Relaxed structures: U3As4

In U3As4, every U atom was replaced by Sc, Y or Zr. Each began in the structure of U3As4, and the atoms and the lattice relaxed within its symmetry.

Sc3As4 (I-43d), unstable to distortion according to a learned potential, relaxed in r2SCAN (VASP):
{"group": "I-43d", "cell": {"a": 8.181}, "sites": [["As", "16c", 0.0783, 0.0783, 0.0783], ["Sc", "12a", 0, 0.25, 0.375]]}

Y3As4 (I-43d), unstable to distortion according to a learned potential, relaxed in r2SCAN (VASP):
{"group": "I-43d", "cell": {"a": 8.613}, "sites": [["As", "16c", 0.0798, 0.0798, 0.0798], ["Y", "12a", 0, 0.25, 0.375]]}

Zr3As4 (I-43d), relaxed in PBEsol (our DFT code):
{"group": "I-43d", "cell": {"a": 8.073}, "sites": [["As", "16c", 0.0801, 0.0801, 0.0801], ["Zr", "12a", 0, 0.25, 0.375]]}

Sc3As4 (I-43d), held on the lattice of U3As4, relaxed in PBEsol (our DFT code):
{"group": "I-43d", "cell": {"a": 8.365}, "sites": [["As", "16c", 0.0792, 0.0792, 0.0792], ["Sc", "12a", 0, 0.25, 0.375]]}

Sc3As4 (I-43d), held on the lattice of U3As4, relaxed in r2SCAN (VASP):
{"group": "I-43d", "cell": {"a": 8.596}, "sites": [["As", "16c", 0.0761, 0.0761, 0.0761], ["Sc", "12a", 0, 0.25, 0.375]]}
